CaBeZn2S4 (P3m1)

CaBeZn2S4 was derived from MgBeZn2Te4 (P3m1; itself made from ZnTe by substitution) by replacing Te by S, then replacing Mg by Ca.

Structure relaxed by HSE06 in our DFT code. Relaxed separately: r2SCAN (our DFT code) and the machine-learned potential PET-OMat-S.

Computing times, on virtual CPUs of a shared AMD EPYC server
Method | k-points | One run
HSE06 (our DFT code) | 8×8×2 | 57 s on 2 CPUs
r2SCAN (our DFT code) | 8×8×2 | 30 s on 1 CPU
r2SCAN+D3(BJ) (GPAW) | 8×8×2 | not given
LC-ωPBE (our DFT code) | 6×6×2 | 2.1 min on 1 CPU
PET-OMat-S | n/a | under 1 s on 1 CPU
One run is the wall time to compute the 8-atom cell from scratch, at fixed geometry with those k-points, plus any analysis of its bands, orbitals and charges, which differs between methods. Semilocal runs correct the energies, forces and stresses of LC-ωPBE (our DFT code) for a coarse k-mesh, and a single run's time leaves them out.

A machine-learned potential finds that this structure, once disturbed, distorts and gains at least 30 meV per atom. The formation energy's elemental references include the S8 molecule.

{"space_group": "P3m1 (No. 156)", "abc_angstrom": [3.843, 3.843, 13.048], "angles": [90, 90, 120], "sites": [["Be", "1c", 0.6667, 0.3333, 0.2728], ["Ca", "1b", 0.3333, 0.6667, 0.0121], ["Zn", "1b", 0.3333, 0.6667, 0.4929], ["Zn", "1c", 0.6667, 0.3333, 0.7328], ["S", "1b", 0.3333, 0.6667, 0.2235], ["S", "1c", 0.6667, 0.3333, 0.4323], ["S", "1b", 0.3333, 0.6667, 0.6722], ["S", "1c", 0.6667, 0.3333, 0.9113]]}

Property | HSE06 | r2SCAN | PET-OMat-S
Band gap (eV) | 3.40 | 2.81 | n/a
Formation energy (eV/atom) | −1.148 | −1.203 | −1.014
Volume per atom (Å³) | 20.86 | 20.65 | 21.08
Harmonic-mean electron mass (m_e) | n/a | 0.305 | n/a

In HSE06 the gap is nearly direct. LC-ωPBE typically makes a semiconductor's gap 4.5 eV too wide. The hybrid LC-ωPBE in our DFT code disagrees on the band gap, giving 8.21 eV.

At 0 K, HSE06 finds no imaginary vibration at the zone centre, though PBEsol in our DFT code finds a vibration that is very soft or unstable.